Relaxed structures: Co4Pd3

The amount of Cu in Co4Pd3 was varied, by putting it in place of one Pd atom (site 2 of 2) in cells of 35, 21 and 14 atoms. In each cell the atoms and the lattice relaxed.

Cu substituting for Pd (site 2 of 2) in Co4Pd3 (C2/m), 6.67% Cu, spin-polarized, relaxed in PBEsol:
{"group": "P-1", "cell": {"a": 6.994, "b": 8.226, "c": 8.552, "alpha": 71.47, "beta": 80.22, "gamma": 67.83}, "sites": [["Co", "2i", 0.0089, 0.4239, 0.7625], ["Co", "2i", 0.0612, 0.2473, 0.3146], ["Co", "2i", 0.138, 0.5534, 0.4859], ["Co", "2i", 0.1916, 0.3761, 0.0375], ["Co", "2i", 0.2099, 0.2236, 0.5619], ["Co", "2i", 0.261, 0.0476, 0.115], ["Co", "2i", 0.3397, 0.3533, 0.2824], ["Co", "2i", 0.3925, 0.175, 0.8374], ["Co", "2i", 0.4089, 0.0238, 0.3629], ["Co", "2i", 0.463, 0.8442, 0.9144], ["Cu", "1e", 0.5, 0.5, 0], ["Pd", "2i", 0.0895, 0.0748, 0.8586], ["Pd", "2i", 0.1005, 0.8993, 0.3993], ["Pd", "2i", 0.1142, 0.7231, 0.9428], ["Pd", "2i", 0.2895, 0.8745, 0.6582], ["Pd", "2i", 0.3028, 0.697, 0.1969], ["Pd", "2i", 0.3131, 0.5246, 0.7445], ["Pd", "2i", 0.4898, 0.674, 0.4581]]}

Cu substituting for Pd (site 2 of 2) in Co4Pd3 (C2/m), 11.1% Cu, spin-polarized, relaxed in PBEsol:
{"group": "C2/m", "cell": {"a": 11.046, "b": 7.82, "c": 6.341, "beta": 109.96}, "sites": [["Co", "4i", 0.062, 0.5, 0.1922], ["Co", "4i", 0.1342, 0, 0.9303], ["Co", "8j", 0.0622, 0.1654, 0.1936], ["Co", "8j", 0.1356, 0.3323, 0.9334], ["Cu", "2c", 0, 0, 0.5], ["Pd", "4h", 0, 0.3296, 0.5], ["Pd", "4i", 0.223, 0.5, 0.6651], ["Pd", "8j", 0.2212, 0.1653, 0.6611]]}

Cu substituting for Pd (site 2 of 2) in Co4Pd3 (C2/m), 16.7% Cu, spin-polarized, relaxed in PBEsol:
14
Lattice="-0.0022 -5.2015 -0.0012 5.5255 -1.298 0.0663 -2.2568 2.6012 5.9058" pbc="T T T"
Co 3.888 -3.899 0.448
Co 3.879 -1.297 0.449
Co 0.248 -3.883 1.157
Co 0.257 -1.317 1.159
Pd 2.33 -2.608 2.04
Pd 2.323 0.01 2.038
Cu -1.13 -2.601 2.952
Pd -1.129 0 2.953
Pd 0.935 -3.891 3.93
Pd 0.944 -1.307 3.933
Co 3.017 -2.616 4.814
Co 3.01 0.019 4.813
Co -0.622 -2.6 5.522
Co -0.611 0 5.523
